Relaxed structures: SnBiSbTe4

One point defect at a time was put into SnBiSbTe4: Bi-on-Sb antisite; Bi-on-Te antisite (next to 3 Bi). The perfect cell has 28 atoms. Its lattice was held, and the atoms relaxed.

A neutral Bi-on-Sb antisite in SnBiSbTe4 (R3m), 28-atom cell, relaxed in rev-vdW-DF2 (VASP):
{"group": "R3m", "cell": {"a": 8.808, "c": 41.731}, "sites": [["Bi", "3a", 0, 0, 0.0737], ["Bi", "3a", 0, 0, 0.9274], ["Bi", "9b", 0.0006, 0.5003, 0.9267], ["Sb", "9b", 0.1673, 0.3346, 0.4067], ["Sn", "3a", 0, 0, 0.5002], ["Sn", "9b", 0.1667, 0.3333, 0.8321], ["Te", "3a", 0, 0, 0.2106], ["Te", "3a", 0, 0, 0.3672], ["Te", "3a", 0, 0, 0.6346], ["Te", "3a", 0, 0, 0.7873], ["Te", "9b", 0.0073, 0.5036, 0.3665], ["Te", "9b", 0.167, 0.3339, 0.9688], ["Te", "9b", 0.1673, 0.3346, 0.5444], ["Te", "9b", 0.1681, 0.3363, 0.1211]]}

A neutral Bi-on-Te antisite (next to 3 Bi) in SnBiSbTe4 (R3m), 28-atom cell, relaxed in rev-vdW-DF2 (VASP):
{"group": "R3m", "cell": {"a": 8.808, "c": 41.731}, "sites": [["Bi", "3a", 0, 0, 0.1406], ["Bi", "3a", 0, 0, 0.4261], ["Bi", "9b", 0.1703, 0.3406, 0.7626], ["Sb", "3a", 0, 0, 0.5725], ["Sb", "9b", 0.1671, 0.3342, 0.9071], ["Sn", "3a", 0, 0, 0.9976], ["Sn", "9b", 0.1682, 0.3363, 0.3333], ["Te", "3a", 0, 0, 0.2861], ["Te", "3a", 0, 0, 0.7081], ["Te", "3a", 0, 0, 0.8665], ["Te", "9b", 0.001, 0.5005, 0.2863], ["Te", "9b", 0.0011, 0.5005, 0.8661], ["Te", "9b", 0.0011, 0.5006, 0.1355], ["Te", "9b", 0.0014, 0.5007, 0.7099]]}
